Relaxed structures: HfSb2

Films of HfSb2 with (101) faces were cut to different thicknesses. Each has the bulk's composition, and bare surfaces. The in-plane lattice was held at the bulk's, and all atoms relaxed.

The (101) surface of HfSb2 (I4/mcm), 4.5 Å film, relaxed in r2SCAN:
6
Lattice="5.7217 -0.0167 0 -1.6522 5.478 0 0 0 16.172" pbc="T T F"
Sb 0.257 2.642 6.257
Hf -0.795 5.265 7.133
Sb 3.684 0.253 7.357
Sb 3.665 2.764 8.815
Hf 0.77 3.248 9.039
Sb 1.37 0.392 9.915

The (101) surface of HfSb2 (I4/mcm), 4.5 Å film, relaxed in PBEsol:
6
Lattice="5.6629 -0.0008 0 -1.6201 5.4262 0 0 0 16.172" pbc="T T F"
Sb 0.31 2.581 6.285
Hf -0.718 5.194 7.099
Sb 3.705 0.217 7.409
Sb 3.577 2.795 8.763
Hf 0.717 3.245 9.073
Sb 1.309 0.432 9.887

The (101) surface of HfSb2 (I4/mcm), 6.8 Å film, relaxed in r2SCAN:
9
Lattice="5.7217 -0.0167 0 -1.6522 5.478 0 0 0 18.4284" pbc="T T F"
Sb 0.93 2.512 6.364
Sb 1.092 5.452 6.934
Hf 5.47 0.528 7.959
Sb 3.757 3.072 7.988
Hf 0.832 3.678 9.214
Sb 1.067 0.83 10.44
Hf 3.861 1.727 10.469
Sb 2.458 4.434 11.495
Sb -0.314 3.439 12.064

The (101) surface of HfSb2 (I4/mcm), 6.8 Å film, relaxed in PBEsol:
9
Lattice="5.6629 -0.0008 0 -1.6201 5.4262 0 0 0 18.4284" pbc="T T F"
Sb 0.859 2.53 6.388
Sb 2.672 0.039 6.983
Hf 5.398 0.536 7.987
Sb 3.715 3.072 7.979
Hf 0.831 3.645 9.214
Sb 1.077 0.819 10.449
Hf 3.829 1.706 10.441
Sb 2.512 4.378 11.445
Sb -0.246 3.353 12.041

The (101) surface of HfSb2 (I4/mcm), 9.0 Å film, relaxed in r2SCAN:
12
Lattice="5.7217 -0.0167 0 -1.6522 5.478 0 0 0 20.6847" pbc="T T F"
Sb 0.623 2.234 6.18
Sb 0.774 5.29 6.723
Hf 5.149 0.274 7.856
Sb 3.534 2.771 8.564
Hf 0.618 3.497 9.02
Sb 1.018 0.669 10.148
Sb 2.237 5.4 10.536
Hf 2.636 2.571 11.665
Sb -0.28 3.297 12.121
Hf 5.479 0.3 12.829
Sb 2.481 0.779 13.962
Sb 2.631 3.835 14.505

The (101) surface of HfSb2 (I4/mcm), 9.0 Å film, relaxed in PBEsol:
12
Lattice="5.6629 -0.0008 0 -1.6201 5.4262 0 0 0 20.6847" pbc="T T F"
Sb 0.602 2.263 6.242
Sb 0.774 5.301 6.796
Hf 5.111 0.265 7.874
Sb 3.482 2.737 8.574
Hf 0.597 3.47 9.049
Sb 1.009 0.677 10.155
Sb 2.229 5.348 10.53
Hf 2.641 2.555 11.635
Sb -0.245 3.288 12.11
Hf 5.41 0.333 12.811
Sb 2.464 0.724 13.889
Sb 2.636 3.763 14.443

The (101) surface of HfSb2 (I4/mcm), 11.3 Å film, relaxed in r2SCAN:
15
Lattice="5.7217 -0.0167 0 -1.6522 5.478 0 0 0 22.9411" pbc="T T F"
Sb -0.15 2.891 6.258
Hf 0.461 0.003 7.029
Sb 3.266 0.363 7.009
Sb 3.438 2.976 8.438
Hf 0.611 3.69 9.103
Sb 0.761 0.754 9.734
Sb 2.418 5.443 10.992
Hf 2.494 2.486 11.471
Sb -0.373 3.276 11.95
Sb 1.329 0.33 13.207
Hf 4.186 1.026 13.839
Sb 2.693 3.531 14.503
Sb 0.238 2.619 15.932
Hf -0.956 5.306 15.912
Sb 3.638 0.069 16.683

The (101) surface of HfSb2 (I4/mcm), 11.3 Å film, relaxed in PBEsol:
15
Lattice="5.6629 -0.0008 0 -1.6201 5.4262 0 0 0 22.9411" pbc="T T F"
Sb 0.284 2.603 6.354
Hf -0.809 5.149 7.02
Sb 3.596 0.181 7.251
Sb 3.536 2.835 8.54
Hf 0.721 3.567 9.198
Sb 0.825 0.66 9.743
Sb 2.404 5.381 10.984
Hf 2.464 2.456 11.471
Sb -0.38 3.237 11.957
Sb 1.211 0.372 13.198
Hf 4.026 1.104 13.744
Sb 2.52 3.592 14.401
Sb -0.04 2.891 15.691
Hf 0.316 0.091 15.921
Sb 3.227 0.41 16.588
